Relaxed structures: HfI3

One point defect at a time was put into HfI3: Hf vacancy; I interstitial. The perfect cell has 24 atoms. Its lattice was held, and the atoms relaxed.

HfI3 (P-31m), relaxed in r2SCAN+D3(BJ) (our DFT code):
{"group": "P-31m", "cell": {"a": 7.333, "c": 6.43}, "sites": [["Hf", "1a", 0, 0, 0], ["Hf", "1b", 0, 0, 0.5], ["I", "6k", 0, 0.3266, 0.2498]]}

HfI3 (P-31m), relaxed in rVV10 (our DFT code):
{"group": "P-31m", "cell": {"a": 7.27, "c": 6.465}, "sites": [["Hf", "1a", 0, 0, 0], ["Hf", "1b", 0, 0, 0.5], ["I", "6k", 0, 0.3345, 0.2498]]}

HfI3 (P-31m), relaxed in rev-vdW-DF2 (CP2K):
{"group": "P-31m", "cell": {"a": 7.309, "c": 6.425}, "sites": [["Hf", "1a", 0, 0, 0], ["Hf", "1b", 0, 0, 0.5], ["I", "6k", 0, 0.3296, 0.2498]]}

A neutral Hf vacancy in HfI3 (P-31m), 24-atom cell, relaxed in r2SCAN+D3(BJ) (our DFT code):
{"group": "R-3m", "cell": {"a": 12.7, "c": 19.29}, "sites": [["Hf", "3b", 0, 0, 0.5], ["Hf", "6c", 0, 0, 0.1486], ["Hf", "6c", 0, 0, 0.3391], ["I", "18h", 0.1039, 0.2079, 0.2502], ["I", "18h", 0.1088, 0.2177, 0.9167], ["I", "18h", 0.1092, 0.2184, 0.5821]]}

A neutral Hf vacancy in HfI3 (P-31m), 24-atom cell, relaxed in rVV10 (our DFT code):
{"group": "R-3m", "cell": {"a": 12.593, "c": 19.394}, "sites": [["Hf", "3b", 0, 0, 0.5], ["Hf", "6c", 0, 0, 0.1483], ["Hf", "6c", 0, 0, 0.3383], ["I", "18h", 0.1067, 0.2134, 0.2498], ["I", "18h", 0.1101, 0.555, 0.249], ["I", "18h", 0.111, 0.2219, 0.9178]]}

A neutral Hf vacancy in HfI3 (P-31m), 24-atom cell, relaxed in rev-vdW-DF2 (CP2K):
{"group": "R-3m", "cell": {"a": 12.659, "c": 19.276}, "sites": [["Hf", "3b", 0, 0, 0.5], ["Hf", "6c", 0, 0, 0.1486], ["Hf", "6c", 0, 0, 0.3383], ["I", "18h", 0.1051, 0.2101, 0.2498], ["I", "18h", 0.1096, 0.2193, 0.9171], ["I", "18h", 0.11, 0.22, 0.5823]]}

A neutral I interstitial in HfI3 (P-31m), 24-atom cell, relaxed in r2SCAN+D3(BJ) (our DFT code):
25
Lattice="7.3326 0 6.4301 -3.6663 6.3502 6.4301 -3.6663 -6.3502 6.4301" pbc="T T T"
Hf 0.006 -0.05 3.182
I 1.564 -1.901 4.606
I -2.365 -0.283 4.82
I 4.895 0.101 4.827
I -2.63 4.242 4.754
I -2.514 -4.29 4.906
I 1.278 1.852 4.911
Hf 0.017 -0.192 6.396
Hf 7.278 -0.019 6.417
I -0.376 -2.618 7.646
I -1.311 1.881 7.889
I 2.252 0.004 8.185
I -2.851 -1.634 9.632
Hf -0.431 -0.236 9.632
I 1.119 1.967 11.078
I 0.963 -2.058 11.374
I -2.466 1.001 11.617
Hf -0.168 0.129 12.868
I -1.438 -1.888 14.444
I -4.983 -0.014 14.358
I 2.232 0.199 14.352
I 2.524 4.207 14.437
I 2.348 -4.38 14.509
I -0.875 2.324 14.657
Hf -0.051 0.049 16.081

A neutral I interstitial in HfI3 (P-31m), 24-atom cell, relaxed in rVV10 (our DFT code):
25
Lattice="7.2704 0 6.4648 -3.6352 6.2964 6.4648 -3.6352 -6.2964 6.4648" pbc="T T T"
Hf -0.013 -0.029 3.21
I 1.571 -1.902 4.631
I 4.805 0.079 4.833
I -2.595 4.136 4.796
I -2.494 -4.21 4.93
I -2.418 -0.237 4.864
I 1.326 1.867 4.962
Hf 0.004 -0.173 6.448
Hf 7.205 -0.026 6.451
I -0.403 -2.646 7.665
I -1.306 1.952 7.948
I 2.299 -0.003 8.233
I -2.85 -1.633 9.684
Hf -0.411 -0.225 9.684
I 1.137 2.011 11.135
I 1.027 -2.088 11.419
I -2.503 0.992 11.702
Hf -0.159 0.108 12.919
I -4.904 -0.036 14.437
I 2.269 0.234 14.405
I -1.425 -1.957 14.503
I 2.461 4.14 14.535
I 2.274 -4.297 14.572
I -0.872 2.33 14.736
Hf -0.043 0.022 16.157

A neutral I interstitial in HfI3 (P-31m), 24-atom cell, relaxed in rev-vdW-DF2 (CP2K):
25
Lattice="7.3089 0 6.4253 -3.6545 6.3297 6.4253 -3.6545 -6.3297 6.4253" pbc="T T T"
Hf -0.004 -0.043 3.188
I 1.566 -1.902 4.608
I -2.388 -0.266 4.828
I 4.861 0.093 4.815
I -2.616 4.203 4.756
I -2.506 -4.261 4.899
I 1.299 1.858 4.916
Hf 0.011 -0.184 6.398
Hf 7.252 -0.021 6.412
I -0.385 -2.63 7.637
I -1.307 1.914 7.891
I 2.269 -0.001 8.181
I -2.854 -1.635 9.624
Hf -0.425 -0.233 9.624
I 1.123 1.984 11.068
I 0.993 -2.07 11.358
I -2.481 1 11.612
Hf -0.164 0.12 12.851
I -4.953 -0.021 14.35
I 2.248 0.215 14.333
I -1.435 -1.917 14.421
I 2.5 4.182 14.434
I 2.321 -4.349 14.493
I -0.875 2.325 14.641
Hf -0.05 0.037 16.061
